Relaxed structures: HfZr3O8

Biaxial strain was applied to HfZr3O8 in the (100) plane. Positive strain is tensile. Indices refer to the conventional cell of the ordered crystal (I-42m). On the tetragonal axes of the simpler crystal in which Zr and Hf aren't told apart, (100) is of the type {110}. The atoms and the rest of the lattice relaxed, so that the only stress is the imposed one.

HfZr3O8 (I-42m), relaxed in TPSS (VASP):
{"group": "I-42m", "cell": {"a": 5.097, "c": 10.413}, "sites": [["Hf", "2b", 0, 0, 0.5], ["O", "8i", 0.2484, 0.2484, 0.6487], ["O", "8i", 0.249, 0.249, 0.3998], ["Zr", "2a", 0, 0, 0], ["Zr", "4d", 0, 0.5, 0.25]]}

HfZr3O8 (I-42m), -0.75% biaxial strain in the (100) plane, relaxed in r2SCAN (VASP):
{"group": "I222", "cell": {"a": 5.043, "b": 5.096, "c": 10.35}, "sites": [["Hf", "2b", 0, 0.5, 0.5], ["O", "8k", 0.2474, 0.2532, 0.4004], ["O", "8k", 0.2486, 0.2518, 0.1492], ["Zr", "2d", 0, 0.5, 0], ["Zr", "4i", 0, 0, 0.2498]]}

HfZr3O8 (I-42m), -0.75% biaxial strain in the (100) plane, relaxed in PBEsol (VASP):
{"group": "I222", "cell": {"a": 5.022, "b": 5.076, "c": 10.252}, "sites": [["Hf", "2b", 0, 0.5, 0.5], ["O", "8k", 0.2485, 0.2519, 0.3978], ["O", "8k", 0.2495, 0.2503, 0.6467], ["Zr", "2d", 0, 0.5, 0], ["Zr", "4i", 0, 0, 0.2499]]}

HfZr3O8 (I-42m), +0.75% biaxial strain in the (100) plane, relaxed in r2SCAN (VASP):
{"group": "I222", "cell": {"a": 5.065, "b": 5.119, "c": 10.506}, "sites": [["Hf", "2d", 0, 0.5, 0], ["O", "8k", 0.2473, 0.2536, 0.0967], ["O", "8k", 0.2479, 0.2526, 0.3479], ["Zr", "2b", 0, 0.5, 0.5], ["Zr", "4i", 0, 0, 0.2503]]}

HfZr3O8 (I-42m), +0.75% biaxial strain in the (100) plane, relaxed in PBEsol (VASP):
{"group": "I222", "cell": {"a": 5.045, "b": 5.098, "c": 10.407}, "sites": [["Hf", "2d", 0, 0.5, 0], ["O", "8k", 0.2483, 0.2522, 0.0991], ["O", "8k", 0.25, 0.2503, 0.3502], ["Zr", "2b", 0, 0.5, 0.5], ["Zr", "4i", 0, 0, 0.2502]]}

HfZr3O8 (I-42m), +1.5% biaxial strain in the (100) plane, relaxed in r2SCAN (VASP):
{"group": "I222", "cell": {"a": 5.049, "b": 5.157, "c": 10.584}, "sites": [["Hf", "2d", 0, 0.5, 0], ["O", "8k", 0.2477, 0.2536, 0.3463], ["O", "8k", 0.2477, 0.2544, 0.0951], ["Zr", "2b", 0, 0.5, 0.5], ["Zr", "4i", 0, 0, 0.2508]]}

HfZr3O8 (I-42m), +1.5% biaxial strain in the (100) plane, relaxed in PBEsol (VASP):
{"group": "I222", "cell": {"a": 5.029, "b": 5.136, "c": 10.485}, "sites": [["Hf", "2d", 0, 0.5, 0], ["O", "8k", 0.2486, 0.2528, 0.0975], ["O", "8k", 0.2499, 0.2509, 0.3486], ["Zr", "2b", 0, 0.5, 0.5], ["Zr", "4i", 0, 0, 0.2505]]}

HfZr3O8 (I-42m), +1.5% biaxial strain in the (100) plane, relaxed in TPSS (VASP):
{"group": "I222", "cell": {"a": 5.065, "b": 5.173, "c": 10.57}, "sites": [["Hf", "2d", 0, 0.5, 0], ["O", "8k", 0.2487, 0.2505, 0.8482], ["O", "8k", 0.2494, 0.2521, 0.0971], ["Zr", "2b", 0, 0.5, 0.5], ["Zr", "4i", 0, 0, 0.2505]]}

HfZr3O8 (I-42m), +1.5% biaxial strain in the (100) plane, other dimensions held, relaxed in r2SCAN (VASP):
{"group": "I222", "cell": {"a": 5.081, "b": 5.157, "c": 10.584}, "sites": [["Hf", "2d", 0, 0.5, 0], ["O", "8k", 0.2473, 0.2537, 0.3459], ["O", "8k", 0.2474, 0.2543, 0.0947], ["Zr", "2b", 0, 0.5, 0.5], ["Zr", "4i", 0, 0, 0.2506]]}

HfZr3O8 (I-42m), +1.5% biaxial strain in the (100) plane, other dimensions held, relaxed in PBEsol (VASP):
{"group": "I222", "cell": {"a": 5.06, "b": 5.136, "c": 10.485}, "sites": [["Hf", "2d", 0, 0.5, 0], ["O", "8k", 0.2484, 0.2527, 0.0971], ["O", "8k", 0.2497, 0.2509, 0.3482], ["Zr", "2b", 0, 0.5, 0.5], ["Zr", "4i", 0, 0, 0.2504]]}
